Relaxed structures: VWS2Se2

The amount of Fe in a sheet of VWS2Se2 was varied, by putting it in place of one W atom in cells of 36 and 24 atoms. In each cell the atoms and the in-plane lattice relaxed.

Fe substituting for W in a sheet of VWS2Se2, 16.7% Fe, relaxed in PBEsol (doubtful):
36
Lattice="-5.5515 9.5841 0 -5.5515 -9.5841 0 0 0 16.1738" pbc="T T F"
Se -7.36 -6.394 6.519
Se -4.653 -4.797 6.527
Se -7.367 -3.183 6.518
Se -4.672 -1.59 6.522
Se -1.808 0.005 6.519
Se -4.663 1.597 6.517
Se -4.672 4.784 6.522
Se -7.367 6.377 6.518
Se -4.653 7.992 6.527
Se -7.409 0.076 6.583
Se -10.125 1.597 6.602
Se -7.409 3.119 6.583
V -5.524 -6.382 8.201
W -2.8 -4.795 8.204
V -5.533 -3.187 8.188
W -8.352 -1.595 8.204
W -2.794 -1.599 8.194
V -11.076 -0.007 8.201
V -5.54 0.024 8.186
Fe -8.338 1.597 8.167
W -2.783 1.597 8.195
V -5.54 3.17 8.186
W -2.794 4.794 8.194
V -5.533 6.382 8.188
S -4.665 -4.793 9.644
S -4.68 -1.587 9.632
S -7.41 0.088 9.593
S -10.122 1.597 9.551
S -4.671 1.597 9.643
S -7.41 3.107 9.593
S -4.68 4.782 9.632
S -4.665 7.988 9.644
S -7.364 -6.393 9.672
S -7.357 -3.188 9.67
S -1.812 0.003 9.672
S -7.357 6.383 9.67

Fe substituting for W in a sheet of VWS2Se2, 25% Fe, relaxed in PBEsol (doubtful):
24
Lattice="-5.5304 6.3704 0 -5.5304 -6.3704 0 0 0 16.1738" pbc="T T F"
Se -7.326 -3.187 6.506
Se -4.645 -1.586 6.523
Se -1.796 0.002 6.506
Se -4.649 1.593 6.52
Se -4.645 4.771 6.523
Se -4.553 -4.778 6.594
Se -7.388 0.067 6.585
Se -7.388 3.118 6.585
V -5.502 -3.181 8.195
W -8.319 -1.613 8.202
W -2.789 -1.572 8.202
V -11.032 -0.004 8.195
V -5.527 0.024 8.19
Fe -8.309 1.593 8.167
W -2.762 1.593 8.194
V -5.527 3.161 8.19
S -4.553 -4.778 9.554
S -4.657 -1.585 9.648
S -7.39 0.079 9.593
S -4.655 1.593 9.645
S -7.39 3.106 9.593
S -4.657 4.77 9.648
S -7.322 -3.188 9.682
S -1.792 0.003 9.682
